Relaxed structures: GaP

In GaP, a fraction x of the Ga atoms was replaced by B. Every composition used one cell of 8 atoms with 4 of these sites, and the atoms and the lattice relaxed.

GaP (P42/mnm), relaxed in r2SCAN (VASP):
{"group": "P4_2/mnm", "cell": {"a": 6.656, "c": 3.857}, "sites": [["Ga", "4f", 0.1758, 0.1758, 0], ["P", "4g", 0.1831, 0.8169, 0]]}

GaP (P42/mnm), relaxed in r2SCAN-L (VASP):
{"group": "P4_2/mnm", "cell": {"a": 6.656, "c": 3.859}, "sites": [["Ga", "4f", 0.1761, 0.1761, 0], ["P", "4g", 0.1828, 0.8172, 0]]}

Ga3BP4 (Amm2), relaxed in PBEsol (VASP):
{"group": "Amm2", "cell": {"a": 3.661, "b": 9.217, "c": 8.904}, "sites": [["B", "2a", 0, 0, 0.1708], ["Ga", "2a", 0, 0, 0.8263], ["Ga", "4e", 0.5, 0.1811, 0.4952], ["P", "2b", 0.5, 0, 0.2932], ["P", "2b", 0.5, 0, 0.6768], ["P", "4d", 0, 0.1677, 0.0213]]}

Ga3BP4 (Amm2), relaxed in r2SCAN-L (VASP):
{"group": "Amm2", "cell": {"a": 3.678, "b": 9.247, "c": 8.94}, "sites": [["B", "2a", 0, 0, 0.1696], ["Ga", "2a", 0, 0, 0.8272], ["Ga", "4e", 0.5, 0.1804, 0.4954], ["P", "2b", 0.5, 0, 0.2932], ["P", "2b", 0.5, 0, 0.6777], ["P", "4d", 0, 0.1686, 0.0208]]}

GaBP2 (Cmmm), relaxed in PBEsol (VASP):
{"group": "Cmmm", "cell": {"a": 8.406, "b": 9.028, "c": 3.457}, "sites": [["B", "4g", 0.1698, 0, 0], ["Ga", "4j", 0, 0.3195, 0.5], ["P", "4h", 0.2051, 0.5, 0.5], ["P", "4i", 0, 0.1539, 0]]}

GaBP2 (Cmmm), relaxed in r2SCAN-L (VASP):
{"group": "Cmmm", "cell": {"a": 8.433, "b": 9.056, "c": 3.475}, "sites": [["B", "4g", 0.1687, 0, 0], ["Ga", "4j", 0, 0.3198, 0.5], ["P", "4h", 0.2051, 0.5, 0.5], ["P", "4i", 0, 0.1551, 0]]}

GaB3P4 (Amm2), relaxed in r2SCAN (VASP):
{"group": "Amm2", "cell": {"a": 3.333, "b": 8.189, "c": 8.459}, "sites": [["B", "2b", 0.5, 0, 0.3191], ["B", "4d", 0, 0.1756, 0.002], ["Ga", "2b", 0.5, 0, 0.6779], ["P", "2a", 0, 0, 0.1821], ["P", "2a", 0, 0, 0.8493], ["P", "4e", 0.5, 0.1925, 0.4838]]}

GaB3P4 (Amm2), relaxed in PBEsol (VASP):
{"group": "Amm2", "cell": {"a": 3.32, "b": 8.158, "c": 8.44}, "sites": [["B", "2b", 0.5, 0, 0.3193], ["B", "4d", 0, 0.1761, 0.0028], ["Ga", "2b", 0.5, 0, 0.6775], ["P", "2a", 0, 0, 0.182], ["P", "2a", 0, 0, 0.8502], ["P", "4e", 0.5, 0.1924, 0.4827]]}

GaB3P4 (Amm2), relaxed in r2SCAN-L (VASP):
{"group": "Amm2", "cell": {"a": 3.335, "b": 8.188, "c": 8.479}, "sites": [["B", "2b", 0.5, 0, 0.3191], ["B", "4d", 0, 0.1754, 0.0019], ["Ga", "2b", 0.5, 0, 0.6779], ["P", "2a", 0, 0, 0.1826], ["P", "2a", 0, 0, 0.8493], ["P", "4e", 0.5, 0.1925, 0.4837]]}

BP (P42/mnm), relaxed in r2SCAN (VASP):
{"group": "P4_2/mnm", "cell": {"a": 5.545, "c": 3.194}, "sites": [["B", "4f", 0.1784, 0.1784, 0], ["P", "4g", 0.1807, 0.8193, 0]]}

BP (P42/mnm), relaxed in PBEsol (VASP):
{"group": "P4_2/mnm", "cell": {"a": 5.534, "c": 3.188}, "sites": [["B", "4f", 0.1784, 0.1784, 0], ["P", "4g", 0.1807, 0.8193, 0]]}

BP (P42/mnm), relaxed in r2SCAN-L (VASP):
{"group": "P4_2/mnm", "cell": {"a": 5.553, "c": 3.197}, "sites": [["B", "4f", 0.1781, 0.1781, 0], ["P", "4g", 0.1811, 0.8189, 0]]}
